Relaxed structures: Tl3AsSe3

In Tl3AsSe3, one Tl atom in 12 was replaced by Ti, Zn or Ge. All runs used one cell of 28 atoms, in which the atoms and the lattice relaxed.

Ti substituting for Tl in Tl3AsSe3 (R3m), 1 in 12, spin-polarized, relaxed in r2SCAN:
28
Lattice="-5.1128 0.0081 8.532 5.2668 -0.0821 8.6084 -0.1292 9.3621 -5.7508" pbc="T T T"
Tl -0.091 7.067 -3.564
Se -2.1 7.854 -1.067
Se 1.677 7.991 -0.862
As -0.303 9.168 -0.203
As 0.053 2.027 0.039
Ti 2.557 7.943 1.581
Tl -0.348 5.188 1.807
Tl -3.324 7.166 1.821
Se -0.027 8.451 2.094
Se -0.003 1.105 2.239
Se 2.407 6.35 3.61
Tl 1.706 3.018 4.305
Tl -2.259 2.499 4.526
Tl -2.171 9.123 4.62
Se -1.125 5.404 4.72
As 0.867 6.474 5.54
Tl 2.921 4.679 7.222
Se -3.24 0.945 7.504
Se 3.313 0.958 7.474
Tl -2.668 4.812 7.523
Tl 0.169 2.449 7.97
Se -0.684 6.778 9.036
Se 2.01 3.507 10.323
Se -1.608 2.873 10.414
Tl 2.16 0.177 10.526
As 0.011 4.351 11.407
Tl 0.127 0.132 13.56
Se 0.144 3.67 13.719

Ti substituting for Tl in Tl3AsSe3 (R3m), 1 in 12, spin-polarized, relaxed in PBE:
28
Lattice="-5.1569 0.0174 8.6082 5.3706 -0.0578 8.7202 -0.136 9.4636 -5.7955" pbc="T T T"
Tl -0.105 7.142 -3.572
Se -2.17 7.892 -1.076
Se 1.675 8.025 -0.84
As -0.341 9.215 -0.202
As 0.11 2.048 0.115
Ti 2.552 8.1 1.57
Tl -0.305 5.195 1.775
Tl -3.335 7.238 1.868
Se -0.029 8.468 2.115
Se 0.006 1.091 2.316
Se 2.515 6.514 3.618
Tl 1.628 3.228 4.31
Tl -2.292 2.597 4.559
Se -1.059 5.519 4.714
Tl -2.187 9.304 4.708
As 0.952 6.572 5.562
Tl 3.014 4.703 7.288
Se -3.22 0.999 7.609
Se 3.351 0.959 7.567
Tl -2.609 4.814 7.701
Tl 0.297 2.354 8.103
Se -0.719 6.908 9.222
Se 2.081 3.625 10.446
Se -1.613 2.982 10.486
Tl 2.246 0.182 10.647
As 0.026 4.459 11.518
Tl 0.227 0.168 13.786
Se 0.176 3.751 13.852

Zn substituting for Tl in Tl3AsSe3 (R3m), 1 in 12, relaxed in r2SCAN:
28
Lattice="-5.0323 0 8.7163 4.9269 0.0651 8.6554 0.0967 9.7353 -5.755" pbc="T T T"
Tl -0.128 7.474 -3.672
Se -1.77 8.205 -1.022
Se 2.049 8.509 -0.893
As -0.033 9.462 -0.019
As 0.208 2.074 0.12
Zn 2.578 8.858 1.488
Tl -3.245 7.474 1.725
Se 0.064 0.948 2.227
Se 0.251 8.509 2.221
Tl 0.071 5.36 2.257
Tl 1.938 2.757 4.574
Tl -1.922 3.018 4.701
Se 1.858 5.946 4.703
Se -1.9 6.173 4.714
As 0.048 7.044 5.838
Tl 3.01 5.044 7.549
Se 3.111 1.424 7.607
Tl -3.042 5.36 7.65
Se -3.072 0.948 7.658
Se -0.03 5.946 7.974
Tl -0.102 2.757 8.107
Tl -1.918 0.225 10.515
Se -1.936 3.521 10.504
Se 1.84 3.598 10.519
Tl 1.968 0.43 10.572
As -0.072 4.606 11.58
Se -0.035 3.598 13.767
Tl 0.075 0.43 13.851

Zn substituting for Tl in Tl3AsSe3 (R3m), 1 in 12, relaxed in PBE:
28
Lattice="-5.1489 0 8.9181 5.0442 0.0392 8.8576 0.0719 9.8318 -5.9039" pbc="T T T"
Tl -0.119 7.422 -3.633
Se -1.895 8.248 -1.094
Se 2.006 8.651 -0.967
As -0.164 9.563 -0.095
As 0.293 2.018 0.169
Zn 2.399 9.191 1.385
Tl -3.206 7.422 1.714
Se 0.166 8.651 2.221
Se 0.072 0.839 2.262
Tl 0.122 5.45 2.377
Tl 2.006 2.74 4.64
Tl -2.037 3.112 4.769
Se 1.91 5.948 4.844
Se -1.896 6.272 4.851
As 0.098 7.088 6.002
Tl 3.063 5.035 7.714
Se -3.154 0.839 7.85
Se 3.206 1.524 7.796
Tl -3.03 5.45 7.835
Se 0.001 5.948 8.15
Tl -0.127 2.74 8.336
Tl -1.982 0.163 10.747
Se -2.006 3.51 10.733
Tl 2.066 0.454 10.806
Se 1.838 3.638 10.765
As -0.119 4.621 11.822
Se -0.056 3.638 14.045
Tl 0.094 0.454 14.223

Ge substituting for Tl in Tl3AsSe3 (R3m), 1 in 12, relaxed in r2SCAN:
28
Lattice="-5.0243 0 8.7024 4.8879 0.0114 8.6236 0.0573 9.7504 -5.7685" pbc="T T T"
Tl -0.212 7.507 -3.715
Se -1.727 8.199 -0.997
Se 2.085 8.528 -0.842
As -0.015 9.49 -0.008
As 0.127 2.069 0.073
Ge 2.814 8.462 1.625
Tl -3.323 7.507 1.674
Se 0.021 0.972 2.202
Tl -0.012 5.357 2.212
Se 0.313 8.528 2.227
Tl 1.858 2.728 4.542
Tl -1.931 3.02 4.687
Se 1.803 5.942 4.67
Se -1.932 6.158 4.686
As 0.001 7.048 5.802
Se 3.003 1.241 7.535
Tl 2.949 4.997 7.504
Se -3.107 0.972 7.619
Tl -3.115 5.357 7.586
Se -0.078 5.942 7.929
Tl -0.162 2.728 8.041
Tl -1.981 0.223 10.46
Se -1.975 3.479 10.463
Se 1.8 3.617 10.464
Tl 1.878 0.451 10.587
As -0.128 4.592 11.53
Tl 0.059 0.451 13.737
Se -0.087 3.617 13.731

Ge substituting for Tl in Tl3AsSe3 (R3m), 1 in 12, relaxed in PBE:
28
Lattice="-5.0974 0 8.829 4.9375 -0.0353 8.7367 0.0189 9.9228 -5.8751" pbc="T T T"
Tl -0.274 7.637 -3.77
Se -1.765 8.321 -1.019
Se 2.094 8.646 -0.865
As -0.024 9.614 -0.014
As 0.153 2.076 0.088
Tl -3.402 7.637 1.648
Ge 2.818 8.603 1.627
Se 0.014 0.943 2.228
Se 0.298 8.646 2.246
Tl -0.053 5.457 2.253
Tl 1.861 2.759 4.565
Tl -2.005 3.112 4.728
Se 1.793 6.002 4.725
Se -1.988 6.26 4.738
As -0.023 7.132 5.873
Se 3.034 1.238 7.638
Tl 2.933 5.054 7.58
Se -3.161 0.943 7.727
Tl -3.172 5.457 7.657
Se -0.108 6.002 8.019
Tl -0.214 2.759 8.159
Tl -2.044 0.211 10.592
Se -2.039 3.491 10.595
Se 1.788 3.644 10.589
Tl 1.886 0.467 10.686
As -0.165 4.617 11.677
Tl 0.002 0.467 13.949
Se -0.131 3.644 13.912
